RuW2C2N (Amm2)

This crystal was derived from NbW2C2N (Amm2; itself made from WC by substitution) by replacing Nb by Ru.

How was it computed?
The geometry is from r2SCAN (our DFT code, 500 eV cutoff) under symmetry constraints. Values from the hybrid HSE06 (our DFT code) follow a separate relaxation.

Computing times, on virtual CPUs of a shared Intel Xeon server
Method | k-points | One run
r2SCAN (our DFT code) | 14×9×9 | 3.5 min on 1 CPU
LAK (VASP) | 14×9×9 | not given
HSE06 (our DFT code) | 11×7×7 | 1.7 min on 4 CPUs
HISS (our DFT code) | 11×7×7 | 1.8 min on 4 CPUs
PBEsol+DMFT (w2dynamics) | 16×10×10 | not given
One run is the wall time to compute the 6-atom cell from scratch, at fixed geometry with those k-points, plus any analysis of its bands, orbitals and charges, which differs between methods. DMFT's k-points and times are for primitive cells, which can have fewer atoms, and one run covers its bands and all the iterations of its loop.

A machine-learned potential finds that this structure, once disturbed, distorts and gains at least 6 meV per atom. The formation energy's elemental references include diamond-cubic C. The plasma energy is the unscreened one, from the bands' slopes on the Fermi surface, which was sampled on a fine grid of its own, and not on the k-mesh. It is not the plasmon's energy, which is shifted by transitions between bands. Among metals that have been measured, Drude fits to optical data mostly come within 10% of such values for simple and noble metals. They are up to about 40% lower for transition metals and their compounds, and lower still for strongly correlated ones. The mean over directions is a root mean square. Spin-orbit coupling can matter with W: in tests on metals with 5d elements, it lowered the plasma energy by 5% typically and 17% at most. The product ρλ of resistivity and mean free path follows from the Fermi surface alone, which was sampled on a fine grid of its own, and not on the k-mesh. It assumes one mean free path λ for all electrons, and gives neither ρ nor λ by itself. The smaller it is, the less resistivity a thin film's or wire's surfaces add. As a guide to real films it is rough: among metals that have been measured, fits to resistivity against thickness match it for some, and are larger for most, at times tenfold. The mean over directions is a harmonic one. Spin-orbit coupling can matter with W: in tests on W and Pt, it raised ρλ by 10 to 25%. HSE06 tends to make a metal's bands too wide and its moments too large, so a GGA is often nearer to measurement.

Where are the atoms?
{"space_group": "Amm2 (No. 38)", "abc_angstrom": [2.813, 8.619, 5.027], "angles": [90, 90, 90], "sites": [["C", "4e", 0.5, 0.3287, 0.3392], ["N", "2b", 0.5, 0, 0.3145], ["Ru", "2a", 0, 0, 0.675], ["W", "4d", 0, 0.1679, 0.166]]}

What does the calculation predict?
Property | Method and value
Formation energy (eV/atom) | r2SCAN gives −0.044, HSE06 gives 0.026
Volume per atom (Å³) | r2SCAN gives 10.16, HSE06 gives 9.99
Drude plasma energy (mean over directions), in eV | r2SCAN gives 3.32
Resistivity times mean free path, ρλ (mean over directions), in 10⁻¹⁶ Ω m² | r2SCAN gives 19.0

It has no band gap in r2SCAN, and the states at the Fermi level are mainly Ru d and W d. It has none in HSE06 or HISS either. Dynamical mean-field theory (PBEsol+DMFT in w2dynamics; U = 4.8 eV and J = 0.62 eV on Ru d; a static U of 6 eV on N p) describes the paramagnet at 600 K. Such results depend on U and J, and some true Mott insulators stay metals. The paramagnet is a Fermi liquid. It has a mass enhancement of 1.1 and no large unscreened d moment.

What is known of its stability?
At 0 K, PBEsol in our DFT code finds it unstable against strain.